Relaxed structures: MgLu2S4

In MgLu2S4, one Mg atom in 4 was replaced by Ga, Sb or Au. All runs used one cell of 28 atoms, in which the atoms and the lattice relaxed.

MgLu2S4 (I41/amd), relaxed in PBEsol (VASP):
{"group": "I4_1/amd", "origin": 2, "cell": {"a": 7.681, "c": 10.854}, "sites": [["Lu", "8c", 0, 0, 0], ["Mg", "4b", 0, 0.25, 0.375], ["S", "16h", 0, 0.0122, 0.7559]]}

Ga substituting for Mg in MgLu2S4 (I41/amd), 1 in 4, spin-polarized, relaxed in PBEsol (VASP):
{"group": "P-4m2", "cell": {"a": 7.665, "c": 10.806}, "sites": [["Ga", "1a", 0, 0, 0], ["Lu", "4j", 0, 0.2503, 0.6259], ["Lu", "4k", 0.2507, 0.5, 0.8762], ["Mg", "1c", 0.5, 0.5, 0.5], ["Mg", "2g", 0, 0.5, 0.2507], ["S", "4j", 0, 0.2377, 0.3811], ["S", "4j", 0, 0.2591, 0.8735], ["S", "4k", 0.2382, 0.5, 0.6317], ["S", "4k", 0.2621, 0.5, 0.1203]]}

Sb substituting for Mg in MgLu2S4 (I41/amd), 1 in 4, spin-polarized, relaxed in PBEsol (VASP):
{"group": "P-4m2", "cell": {"a": 7.752, "c": 10.871}, "sites": [["Lu", "4j", 0, 0.2535, 0.6203], ["Lu", "4k", 0.2563, 0.5, 0.8703], ["Mg", "1c", 0.5, 0.5, 0.5], ["Mg", "2g", 0, 0.5, 0.2505], ["S", "4j", 0, 0.2338, 0.3773], ["S", "4j", 0, 0.2781, 0.8624], ["S", "4k", 0.2382, 0.5, 0.6272], ["S", "4k", 0.2601, 0.5, 0.1172], ["Sb", "1a", 0, 0, 0]]}

Au substituting for Mg in MgLu2S4 (I41/amd), 1 in 4, spin-polarized, relaxed in PBEsol (VASP) (doubtful):
{"group": "P-4m2", "cell": {"a": 7.635, "c": 10.94}, "sites": [["Au", "1a", 0, 0, 0], ["Lu", "4j", 0, 0.2502, 0.6248], ["Lu", "4k", 0.2496, 0.5, 0.8748], ["Mg", "1c", 0.5, 0.5, 0.5], ["Mg", "2g", 0, 0.5, 0.2485], ["S", "4j", 0, 0.2399, 0.3822], ["S", "4j", 0, 0.2599, 0.867], ["S", "4k", 0.2402, 0.5, 0.6326], ["S", "4k", 0.2612, 0.5, 0.1173]]}
